Relaxed structures: In3AlAs2Sb2

In In3AlAs2Sb2, one Sb atom in 8 (site 2 of 2) was replaced by Ge, Se or Te. All runs used one cell of 32 atoms, in which the atoms and the lattice relaxed.

In3AlAs2Sb2 (P3m1), relaxed in SOGGA (VASP):
{"group": "P3m1", "cell": {"a": 4.362, "c": 14.364}, "sites": [["Al", "1b", "1/3", "2/3", 0.0004], ["As", "1b", "1/3", "2/3", 0.8284], ["As", "1c", "2/3", "1/3", 0.0443], ["In", "1b", "1/3", "2/3", 0.4985], ["In", "1c", "2/3", "1/3", 0.2274], ["In", "1c", "2/3", "1/3", 0.7708], ["Sb", "1b", "1/3", "2/3", 0.3044], ["Sb", "1c", "2/3", "1/3", 0.5748]]}

In3AlAs2Sb2 (P3m1), relaxed in r2SCAN+D3(BJ)+SOC (our DFT code):
{"group": "P3m1", "cell": {"a": 4.366, "c": 14.44}, "sites": [["Al", "1c", "2/3", "1/3", 0.0007], ["As", "1a", 0, 0, 0.9549], ["As", "1c", "2/3", "1/3", 0.1712], ["In", "1a", 0, 0, 0.23], ["In", "1a", 0, 0, 0.7721], ["In", "1c", "2/3", "1/3", 0.5015], ["Sb", "1a", 0, 0, 0.4253], ["Sb", "1c", "2/3", "1/3", 0.6952]]}

Ge substituting for Sb (site 2 of 2) in In3AlAs2Sb2 (P3m1), 1 in 8, relaxed in r2SCAN (our DFT code):
{"group": "P3m1", "cell": {"a": 8.702, "c": 14.506}, "sites": [["Al", "1a", 0, 0, 0.0009], ["Al", "3d", 0.0005, 0.5002, 0.9998], ["As", "1a", 0, 0, 0.1706], ["As", "1c", "2/3", "1/3", 0.9523], ["As", "3d", 0.0003, 0.5001, 0.1703], ["As", "3d", 0.1665, 0.3329, 0.9528], ["Ge", "1a", 0, 0, 0.6973], ["In", "1a", 0, 0, 0.5182], ["In", "1c", "2/3", "1/3", 0.2305], ["In", "1c", "2/3", "1/3", 0.7689], ["In", "3d", 0.0025, 0.5012, 0.5019], ["In", "3d", 0.1571, 0.3142, 0.7696], ["In", "3d", 0.1664, 0.3328, 0.2311], ["Sb", "1c", "2/3", "1/3", 0.4255], ["Sb", "3d", 0.0053, 0.5026, 0.6947], ["Sb", "3d", 0.1627, 0.3255, 0.4263]]}

Ge substituting for Sb (site 2 of 2) in In3AlAs2Sb2 (P3m1), 1 in 8, relaxed in PBEsol (our DFT code):
{"group": "P3m1", "cell": {"a": 8.669, "c": 14.447}, "sites": [["Al", "1a", 0, 0, 0.0003], ["Al", "3d", 0.0001, 0.5001, 0.9991], ["As", "1a", 0, 0, 0.1707], ["As", "1c", "2/3", "1/3", 0.9522], ["As", "3d", 0, 0.5, 0.1704], ["As", "3d", 0.1665, 0.333, 0.9534], ["Ge", "1a", 0, 0, 0.6973], ["In", "1a", 0, 0, 0.5182], ["In", "1c", "2/3", "1/3", 0.2307], ["In", "1c", "2/3", "1/3", 0.7687], ["In", "3d", 0.0031, 0.5015, 0.5021], ["In", "3d", 0.1571, 0.3143, 0.7705], ["In", "3d", 0.1665, 0.333, 0.2306], ["Sb", "1c", "2/3", "1/3", 0.4258], ["Sb", "3d", 0.006, 0.503, 0.6948], ["Sb", "3d", 0.1624, 0.3249, 0.4258]]}

Ge substituting for Sb (site 2 of 2) in In3AlAs2Sb2 (P3m1), 1 in 8, relaxed in SOGGA (VASP):
{"group": "P3m1", "cell": {"a": 8.639, "c": 14.4}, "sites": [["Al", "1a", 0, 0, 0], ["Al", "3d", 0.5, 0, 0.9988], ["As", "1a", 0, 0, 0.1707], ["As", "1c", "2/3", "1/3", 0.9521], ["As", "3d", 0.1665, 0.333, 0.9536], ["As", "3d", 0.5001, 0.0001, 0.1704], ["Ge", "1a", 0, 0, 0.6972], ["In", "1a", 0, 0, 0.5184], ["In", "1c", "2/3", "1/3", 0.2309], ["In", "1c", "2/3", "1/3", 0.7686], ["In", "3d", 0.0034, 0.5017, 0.5023], ["In", "3d", 0.1569, 0.3138, 0.7707], ["In", "3d", 0.1665, 0.333, 0.2304], ["Sb", "1c", "2/3", "1/3", 0.426], ["Sb", "3d", 0.0066, 0.5033, 0.6949], ["Sb", "3d", 0.1623, 0.3246, 0.4256]]}

Ge substituting for Sb (site 2 of 2) in In3AlAs2Sb2 (P3m1), 1 in 8, relaxed in r2SCAN+D3(BJ)+SOC (our DFT code):
{"group": "P3m1", "cell": {"a": 8.648, "c": 14.448}, "sites": [["Al", "1a", 0, 0, 0.0006], ["Al", "3d", 0.0004, 0.5002, 0.9994], ["As", "1a", 0, 0, 0.1703], ["As", "1c", "2/3", "1/3", 0.9524], ["As", "3d", 0.0003, 0.5001, 0.1701], ["As", "3d", 0.1665, 0.333, 0.953], ["Ge", "1a", 0, 0, 0.6978], ["In", "1a", 0, 0, 0.5187], ["In", "1c", "2/3", "1/3", 0.2304], ["In", "1c", "2/3", "1/3", 0.769], ["In", "3d", 0.0027, 0.5014, 0.5023], ["In", "3d", 0.157, 0.314, 0.77], ["In", "3d", 0.1664, 0.3328, 0.2309], ["Sb", "1c", "2/3", "1/3", 0.4251], ["Sb", "3d", 0.0057, 0.5028, 0.6952], ["Sb", "3d", 0.1626, 0.3252, 0.4257]]}

Ge substituting for Sb (site 2 of 2) in In3AlAs2Sb2 (P3m1), 1 in 8, relaxed in HSE06 (VASP):
{"group": "P3m1", "cell": {"a": 8.689, "c": 14.496}, "sites": [["Al", "1a", 0, 0, 0.0011], ["Al", "3d", 0.0004, 0.5002, 0], ["As", "1a", 0, 0, 0.171], ["As", "1c", "2/3", "1/3", 0.9521], ["As", "3d", 0.0002, 0.5001, 0.1706], ["As", "3d", 0.1665, 0.3329, 0.9528], ["Ge", "1a", 0, 0, 0.6965], ["In", "1a", 0, 0, 0.517], ["In", "1c", "2/3", "1/3", 0.2307], ["In", "1c", "2/3", "1/3", 0.7689], ["In", "3d", 0.0026, 0.5013, 0.5018], ["In", "3d", 0.1573, 0.3145, 0.7699], ["In", "3d", 0.1664, 0.3329, 0.231], ["Sb", "1c", "2/3", "1/3", 0.4257], ["Sb", "3d", 0.0055, 0.5027, 0.6947], ["Sb", "3d", 0.1629, 0.3259, 0.4262]]}

Se substituting for Sb (site 2 of 2) in In3AlAs2Sb2 (P3m1), 1 in 8, relaxed in r2SCAN (our DFT code):
{"group": "P3m1", "cell": {"a": 8.775, "c": 14.474}, "sites": [["Al", "1a", 0, 0, 0.0008], ["Al", "3d", 0.5001, 0.0001, 0.0007], ["As", "1a", 0, 0, 0.1714], ["As", "1c", "2/3", "1/3", 0.9573], ["As", "3d", 0.0009, 0.5005, 0.1714], ["As", "3d", 0.166, 0.3321, 0.9542], ["In", "1a", 0, 0, 0.5059], ["In", "1c", "2/3", "1/3", 0.2268], ["In", "1c", "2/3", "1/3", 0.7755], ["In", "3d", 0.1662, 0.3325, 0.2297], ["In", "3d", 0.1672, 0.3345, 0.7715], ["In", "3d", 0.5007, 0.0015, 0.4993], ["Sb", "1c", "2/3", "1/3", 0.4228], ["Sb", "3d", 0.1658, 0.3315, 0.427], ["Sb", "3d", 0.502, 0.0039, 0.694], ["Se", "1a", 0, 0, 0.7001]]}

Se substituting for Sb (site 2 of 2) in In3AlAs2Sb2 (P3m1), 1 in 8, relaxed in PBEsol (our DFT code):
{"group": "P3m1", "cell": {"a": 8.742, "c": 14.38}, "sites": [["Al", "1a", 0, 0, 0.9998], ["Al", "3d", 0.0005, 0.5003, 0.9999], ["As", "1a", 0, 0, 0.1715], ["As", "1c", "2/3", "1/3", 0.9587], ["As", "3d", 0.0016, 0.5008, 0.1718], ["As", "3d", 0.1661, 0.3321, 0.9544], ["In", "1a", 0, 0, 0.5071], ["In", "1c", "2/3", "1/3", 0.2257], ["In", "1c", "2/3", "1/3", 0.7766], ["In", "3d", 0.1661, 0.3321, 0.2299], ["In", "3d", 0.1674, 0.3348, 0.7711], ["In", "3d", 0.501, 0.002, 0.4991], ["Sb", "1c", "2/3", "1/3", 0.422], ["Sb", "3d", 0.1655, 0.331, 0.4274], ["Sb", "3d", 0.5024, 0.0049, 0.694], ["Se", "1a", 0, 0, 0.7002]]}

Se substituting for Sb (site 2 of 2) in In3AlAs2Sb2 (P3m1), 1 in 8, relaxed in SOGGA (VASP):
{"group": "P3m1", "cell": {"a": 8.712, "c": 14.329}, "sites": [["Al", "1a", 0, 0, 0.9994], ["Al", "3d", 0.0008, 0.5004, 0.9995], ["As", "1a", 0, 0, 0.1713], ["As", "1c", "2/3", "1/3", 0.9592], ["As", "3d", 0.0018, 0.5009, 0.1717], ["As", "3d", 0.1662, 0.3323, 0.9546], ["In", "1a", 0, 0, 0.508], ["In", "1c", "2/3", "1/3", 0.2252], ["In", "1c", "2/3", "1/3", 0.777], ["In", "3d", 0.166, 0.332, 0.23], ["In", "3d", 0.1674, 0.3349, 0.7713], ["In", "3d", 0.501, 0.0021, 0.499], ["Sb", "1c", "2/3", "1/3", 0.4215], ["Sb", "3d", 0.1653, 0.3305, 0.4273], ["Sb", "3d", 0.5025, 0.005, 0.6939], ["Se", "1a", 0, 0, 0.7007]]}

Se substituting for Sb (site 2 of 2) in In3AlAs2Sb2 (P3m1), 1 in 8, relaxed in r2SCAN+D3(BJ)+SOC (our DFT code):
{"group": "P3m1", "cell": {"a": 8.719, "c": 14.41}, "sites": [["Al", "1a", 0, 0, 0.0004], ["Al", "3d", 0, 0.5, 0.0005], ["As", "1a", 0, 0, 0.171], ["As", "1c", "2/3", "1/3", 0.9575], ["As", "3d", 0.001, 0.5005, 0.1711], ["As", "3d", 0.1662, 0.3323, 0.9545], ["In", "1a", 0, 0, 0.5071], ["In", "1c", "2/3", "1/3", 0.2267], ["In", "1c", "2/3", "1/3", 0.7758], ["In", "3d", 0.1662, 0.3325, 0.2299], ["In", "3d", 0.1673, 0.3345, 0.7719], ["In", "3d", 0.5006, 0.0012, 0.4993], ["Sb", "1c", "2/3", "1/3", 0.4224], ["Sb", "3d", 0.1654, 0.3308, 0.4266], ["Sb", "3d", 0.5019, 0.0039, 0.6938], ["Se", "1a", 0, 0, 0.7006]]}

Se substituting for Sb (site 2 of 2) in In3AlAs2Sb2 (P3m1), 1 in 8, relaxed in HSE06 (VASP):
{"group": "P3m1", "cell": {"a": 8.756, "c": 14.482}, "sites": [["Al", "1a", 0, 0, 0.0018], ["Al", "3d", 0.5001, 0.0002, 0.0007], ["As", "1a", 0, 0, 0.1722], ["As", "1c", "2/3", "1/3", 0.9559], ["As", "3d", 0.0004, 0.5002, 0.1712], ["As", "3d", 0.1661, 0.3322, 0.9542], ["In", "1a", 0, 0, 0.5048], ["In", "1c", "2/3", "1/3", 0.2279], ["In", "1c", "2/3", "1/3", 0.774], ["In", "3d", 0.1664, 0.3327, 0.7715], ["In", "3d", 0.1667, 0.3333, 0.2299], ["In", "3d", 0.5005, 0.001, 0.4996], ["Sb", "1c", "2/3", "1/3", 0.4239], ["Sb", "3d", 0.1659, 0.3318, 0.4267], ["Sb", "3d", 0.5013, 0.0027, 0.6942], ["Se", "1a", 0, 0, 0.6988]]}

Te substituting for Sb (site 2 of 2) in In3AlAs2Sb2 (P3m1), 1 in 8, relaxed in r2SCAN (our DFT code):
{"group": "P3m1", "cell": {"a": 8.81, "c": 14.542}, "sites": [["Al", "1a", 0, 0, 0.0012], ["Al", "3d", 0.5002, 0.0003, 0.0019], ["As", "1a", 0, 0, 0.1714], ["As", "1c", "2/3", "1/3", 0.9579], ["As", "3d", 0.0002, 0.5001, 0.1715], ["As", "3d", 0.1665, 0.3329, 0.9567], ["In", "1a", 0, 0, 0.4915], ["In", "1c", "2/3", "1/3", 0.2271], ["In", "1c", "2/3", "1/3", 0.7771], ["In", "3d", 0.1668, 0.3335, 0.2279], ["In", "3d", 0.1727, 0.3454, 0.7754], ["In", "3d", 0.5012, 0.0023, 0.5001], ["Sb", "1c", "2/3", "1/3", 0.4234], ["Sb", "3d", 0.1688, 0.3375, 0.4246], ["Sb", "3d", 0.5024, 0.0047, 0.6949], ["Te", "1a", 0, 0, 0.6953]]}

Te substituting for Sb (site 2 of 2) in In3AlAs2Sb2 (P3m1), 1 in 8, relaxed in PBEsol (our DFT code):
{"group": "P3m1", "cell": {"a": 8.776, "c": 14.442}, "sites": [["Al", "1a", 0, 0, 0.0003], ["Al", "3d", 0.5001, 0.0001, 0.0009], ["As", "1a", 0, 0, 0.1716], ["As", "1c", "2/3", "1/3", 0.9591], ["As", "3d", 0.0005, 0.5003, 0.1717], ["As", "3d", 0.1664, 0.3327, 0.9571], ["In", "1a", 0, 0, 0.4921], ["In", "1c", "2/3", "1/3", 0.2264], ["In", "1c", "2/3", "1/3", 0.7778], ["In", "3d", 0.1666, 0.3333, 0.228], ["In", "3d", 0.1727, 0.3454, 0.7752], ["In", "3d", 0.5014, 0.0029, 0.5001], ["Sb", "1c", "2/3", "1/3", 0.4228], ["Sb", "3d", 0.1688, 0.3376, 0.4249], ["Sb", "3d", 0.5027, 0.0054, 0.6949], ["Te", "1a", 0, 0, 0.6955]]}

Te substituting for Sb (site 2 of 2) in In3AlAs2Sb2 (P3m1), 1 in 8, relaxed in SOGGA (VASP):
{"group": "P3m1", "cell": {"a": 8.75, "c": 14.374}, "sites": [["Al", "1a", 0, 0, 0], ["Al", "3d", 0.5001, 0.0002, 0.0002], ["As", "1a", 0, 0, 0.1717], ["As", "1c", "2/3", "1/3", 0.9597], ["As", "3d", 0.0006, 0.5003, 0.1718], ["As", "3d", 0.1662, 0.3325, 0.9576], ["In", "1a", 0, 0, 0.4922], ["In", "1c", "2/3", "1/3", 0.2256], ["In", "1c", "2/3", "1/3", 0.7783], ["In", "3d", 0.1666, 0.3332, 0.2277], ["In", "3d", 0.1727, 0.3454, 0.7755], ["In", "3d", 0.5016, 0.0032, 0.5001], ["Sb", "1c", "2/3", "1/3", 0.4223], ["Sb", "3d", 0.1689, 0.3377, 0.425], ["Sb", "3d", 0.5028, 0.0057, 0.695], ["Te", "1a", 0, 0, 0.6954]]}

Te substituting for Sb (site 2 of 2) in In3AlAs2Sb2 (P3m1), 1 in 8, relaxed in r2SCAN+D3(BJ)+SOC (our DFT code):
{"group": "P3m1", "cell": {"a": 8.759, "c": 14.47}, "sites": [["Al", "1a", 0, 0, 0.0009], ["Al", "3d", 0.5, 0, 0.0018], ["As", "1a", 0, 0, 0.1714], ["As", "1c", "2/3", "1/3", 0.9583], ["As", "3d", 0.0004, 0.5002, 0.1715], ["As", "3d", 0.1665, 0.333, 0.9569], ["In", "1a", 0, 0, 0.4919], ["In", "1c", "2/3", "1/3", 0.2269], ["In", "1c", "2/3", "1/3", 0.7775], ["In", "3d", 0.1667, 0.3334, 0.228], ["In", "3d", 0.1727, 0.3454, 0.7756], ["In", "3d", 0.5012, 0.0025, 0.5001], ["Sb", "1c", "2/3", "1/3", 0.4229], ["Sb", "3d", 0.1687, 0.3375, 0.4245], ["Sb", "3d", 0.5024, 0.0049, 0.6947], ["Te", "1a", 0, 0, 0.6952]]}

Te substituting for Sb (site 2 of 2) in In3AlAs2Sb2 (P3m1), 1 in 8, relaxed in HSE06 (VASP):
{"group": "P3m1", "cell": {"a": 8.795, "c": 14.538}, "sites": [["Al", "1a", 0, 0, 0.0018], ["Al", "3d", 0.5005, 0.001, 0.0017], ["As", "1a", 0, 0, 0.1717], ["As", "1c", "2/3", "1/3", 0.9575], ["As", "3d", 0.1663, 0.3326, 0.9565], ["As", "3d", 0.5001, 0.0002, 0.1713], ["In", "1a", 0, 0, 0.491], ["In", "1c", "2/3", "1/3", 0.2273], ["In", "1c", "2/3", "1/3", 0.7768], ["In", "3d", 0.1669, 0.3338, 0.2279], ["In", "3d", 0.1725, 0.3449, 0.7754], ["In", "3d", 0.5012, 0.0024, 0.5002], ["Sb", "1c", "2/3", "1/3", 0.4237], ["Sb", "3d", 0.1689, 0.3377, 0.4248], ["Sb", "3d", 0.5023, 0.0046, 0.695], ["Te", "1a", 0, 0, 0.6951]]}
